Relaxed structures: Sn2TiTaO6

Biaxial strain was applied to Sn2TiTaO6 in the (001) plane. Positive strain is tensile. Indices refer to the conventional cell of the ordered crystal (Pmm2). On the tetragonal axes of the simpler crystal in which Ta and Ti aren't told apart, (001) is of the type {001}. The atoms and the rest of the lattice relaxed, so that the only stress is the imposed one.

Sn2TiTaO6 (Pmm2), relaxed in r2SCAN (VASP) (doubtful):
{"group": "Pmm2", "cell": {"a": 3.975, "b": 8.023, "c": 4.114}, "sites": [["O", "1a", 0, 0, 0.5272], ["O", "1b", 0, 0.5, 0.5119], ["O", "1c", 0.5, 0, 0.9846], ["O", "1d", 0.5, 0.5, 0.9881], ["O", "2h", 0.5, 0.2519, 0.5226], ["Sn", "2g", 0, 0.2266, 0.8504], ["Ta", "1d", 0.5, 0.5, 0.4366], ["Ti", "1c", 0.5, 0, 0.4252]]}

Sn2TiTaO6 (Pmm2), relaxed in PBEsol (VASP):
{"group": "Pmm2", "cell": {"a": 3.994, "b": 8.016, "c": 3.982}, "sites": [["O", "1a", 0, 0, 0.5067], ["O", "1b", 0, 0.5, 0.4942], ["O", "1c", 0.5, 0, 0.9764], ["O", "1d", 0.5, 0.5, 0.979], ["O", "2h", 0.5, 0.2492, 0.5048], ["Sn", "2g", 0, 0.2262, 0.8691], ["Ta", "1d", 0.5, 0.5, 0.4638], ["Ti", "1c", 0.5, 0, 0.4517]]}

Sn2TiTaO6 (Pmm2), relaxed in optB88-vdW (CP2K):
{"group": "Pmm2", "cell": {"a": 4.024, "b": 8.114, "c": 4.018}, "sites": [["O", "1a", 0, 0, 0.5121], ["O", "1b", 0, 0.5, 0.4842], ["O", "1c", 0.5, 0, 0.9808], ["O", "1d", 0.5, 0.5, 0.9766], ["O", "2h", 0.5, 0.2528, 0.4994], ["Sn", "2g", 0, 0.2278, 0.8793], ["Ta", "1d", 0.5, 0.5, 0.4565], ["Ti", "1c", 0.5, 0, 0.4522]]}

Sn2TiTaO6 (Pmm2), -1% biaxial strain in the (001) plane, relaxed in r2SCAN (VASP):
{"group": "Pmm2", "cell": {"a": 3.936, "b": 7.944, "c": 4.179}, "sites": [["O", "1a", 0, 0, 0.5295], ["O", "1b", 0, 0.5, 0.5145], ["O", "1c", 0.5, 0, 0.9875], ["O", "1d", 0.5, 0.5, 0.9894], ["O", "2h", 0.5, 0.2514, 0.5241], ["Sn", "2g", 0, 0.2272, 0.851], ["Ta", "1d", 0.5, 0.5, 0.4289], ["Ti", "1c", 0.5, 0, 0.4196]]}

Sn2TiTaO6 (Pmm2), -1% biaxial strain in the (001) plane, relaxed in PBEsol (VASP):
{"group": "Pmm2", "cell": {"a": 3.954, "b": 7.936, "c": 4.009}, "sites": [["O", "1a", 0, 0, 0.5081], ["O", "1b", 0, 0.5, 0.4922], ["O", "1c", 0.5, 0, 0.9772], ["O", "1d", 0.5, 0.5, 0.9768], ["O", "2h", 0.5, 0.2487, 0.505], ["Sn", "2g", 0, 0.2266, 0.8735], ["Ta", "1d", 0.5, 0.5, 0.4586], ["Ti", "1c", 0.5, 0, 0.4497]]}

Sn2TiTaO6 (Pmm2), -1% biaxial strain in the (001) plane, relaxed in optB88-vdW (CP2K):
{"group": "Pmm2", "cell": {"a": 3.984, "b": 8.032, "c": 4.138}, "sites": [["O", "1a", 0, 0, 0.5244], ["O", "1b", 0, 0.5, 0.4966], ["O", "1c", 0.5, 0, 0.9882], ["O", "1d", 0.5, 0.5, 0.9847], ["O", "2h", 0.5, 0.2538, 0.5128], ["Sn", "2g", 0, 0.228, 0.8687], ["Ta", "1d", 0.5, 0.5, 0.4329], ["Ti", "1c", 0.5, 0, 0.4299]]}

Sn2TiTaO6 (Pmm2), +1% biaxial strain in the (001) plane, relaxed in r2SCAN (VASP):
{"group": "Pmm2", "cell": {"a": 4.015, "b": 8.104, "c": 4.044}, "sites": [["O", "1a", 0, 0, 0.5249], ["O", "1b", 0, 0.5, 0.5016], ["O", "1c", 0.5, 0, 0.9829], ["O", "1d", 0.5, 0.5, 0.9854], ["O", "2h", 0.5, 0.2522, 0.521], ["Sn", "2g", 0, 0.2269, 0.8508], ["Ta", "1d", 0.5, 0.5, 0.4486], ["Ti", "1c", 0.5, 0, 0.4325]]}

Sn2TiTaO6 (Pmm2), +1% biaxial strain in the (001) plane, relaxed in PBEsol (VASP):
{"group": "Pmm2", "cell": {"a": 4.034, "b": 8.096, "c": 3.958}, "sites": [["O", "1a", 0, 0, 0.5059], ["O", "1b", 0, 0.5, 0.4968], ["O", "1c", 0.5, 0, 0.9761], ["O", "1d", 0.5, 0.5, 0.9813], ["O", "2h", 0.5, 0.2499, 0.5053], ["Sn", "2g", 0, 0.2259, 0.864], ["Ta", "1d", 0.5, 0.5, 0.4679], ["Ti", "1c", 0.5, 0, 0.4529]]}

Sn2TiTaO6 (Pmm2), +1% biaxial strain in the (001) plane, relaxed in optB88-vdW (CP2K):
{"group": "Pmm2", "cell": {"a": 4.064, "b": 8.194, "c": 3.991}, "sites": [["O", "1a", 0, 0, 0.5102], ["O", "1b", 0, 0.5, 0.4866], ["O", "1c", 0.5, 0, 0.9798], ["O", "1d", 0.5, 0.5, 0.9784], ["O", "2h", 0.5, 0.2536, 0.5001], ["Sn", "2g", 0, 0.2275, 0.8751], ["Ta", "1d", 0.5, 0.5, 0.4604], ["Ti", "1c", 0.5, 0, 0.4538]]}

Sn2TiTaO6 (Pmm2), +2% biaxial strain in the (001) plane, relaxed in r2SCAN (VASP) (doubtful):
{"group": "Pmm2", "cell": {"a": 4.055, "b": 8.185, "c": 3.996}, "sites": [["O", "1a", 0, 0, 0.5219], ["O", "1b", 0, 0.5, 0.5001], ["O", "1c", 0.5, 0, 0.9814], ["O", "1d", 0.5, 0.5, 0.9853], ["O", "2h", 0.5, 0.2526, 0.5174], ["Sn", "2g", 0, 0.227, 0.8491], ["Ta", "1d", 0.5, 0.5, 0.4587], ["Ti", "1c", 0.5, 0, 0.4392]]}

Sn2TiTaO6 (Pmm2), +2% biaxial strain in the (001) plane, relaxed in PBEsol (VASP):
{"group": "Pmm2", "cell": {"a": 4.074, "b": 8.176, "c": 3.938}, "sites": [["O", "1a", 0, 0, 0.5055], ["O", "1b", 0, 0.5, 0.4993], ["O", "1c", 0.5, 0, 0.976], ["O", "1d", 0.5, 0.5, 0.9836], ["O", "2h", 0.5, 0.2507, 0.5062], ["Sn", "2g", 0, 0.2258, 0.8586], ["Ta", "1d", 0.5, 0.5, 0.4717], ["Ti", "1c", 0.5, 0, 0.4541]]}

Sn2TiTaO6 (Pmm2), +2% biaxial strain in the (001) plane, relaxed in optB88-vdW (CP2K):
{"group": "Pmm2", "cell": {"a": 4.104, "b": 8.276, "c": 3.967}, "sites": [["O", "1a", 0, 0, 0.508], ["O", "1b", 0, 0.5, 0.4922], ["O", "1c", 0.5, 0, 0.9781], ["O", "1d", 0.5, 0.5, 0.9812], ["O", "2h", 0.5, 0.2548, 0.5008], ["Sn", "2g", 0, 0.2271, 0.8699], ["Ta", "1d", 0.5, 0.5, 0.4646], ["Ti", "1c", 0.5, 0, 0.454]]}

Sn2TiTaO6 (Pmm2), +2% biaxial strain in the (001) plane, other dimensions held, relaxed in r2SCAN (VASP):
{"group": "Pmm2", "cell": {"a": 4.055, "b": 8.185, "c": 4.112}, "sites": [["O", "1a", 0, 0, 0.5259], ["O", "1b", 0, 0.5, 0.5115], ["O", "1c", 0.5, 0, 0.9883], ["O", "1d", 0.5, 0.5, 0.9953], ["O", "2h", 0.5, 0.2538, 0.523], ["Sn", "2g", 0, 0.2261, 0.8405], ["Ta", "1d", 0.5, 0.5, 0.4439], ["Ti", "1c", 0.5, 0, 0.4278]]}

Sn2TiTaO6 (Pmm2), +2% biaxial strain in the (001) plane, other dimensions held, relaxed in PBEsol (VASP):
{"group": "Pmm2", "cell": {"a": 4.074, "b": 8.176, "c": 3.982}, "sites": [["O", "1a", 0, 0, 0.508], ["O", "1b", 0, 0.5, 0.4992], ["O", "1c", 0.5, 0, 0.979], ["O", "1d", 0.5, 0.5, 0.9848], ["O", "2h", 0.5, 0.2508, 0.5076], ["Sn", "2g", 0, 0.2259, 0.8563], ["Ta", "1d", 0.5, 0.5, 0.4694], ["Ti", "1c", 0.5, 0, 0.4513]]}

Sn2TiTaO6 (Pmm2), +2% biaxial strain in the (001) plane, other dimensions held, relaxed in optB88-vdW (CP2K):
{"group": "Pmm2", "cell": {"a": 4.104, "b": 8.276, "c": 4.017}, "sites": [["O", "1a", 0, 0, 0.5147], ["O", "1b", 0, 0.5, 0.4939], ["O", "1c", 0.5, 0, 0.9831], ["O", "1d", 0.5, 0.5, 0.984], ["O", "2h", 0.5, 0.2552, 0.5026], ["Sn", "2g", 0, 0.2278, 0.8654], ["Ta", "1d", 0.5, 0.5, 0.4603], ["Ti", "1c", 0.5, 0, 0.4473]]}
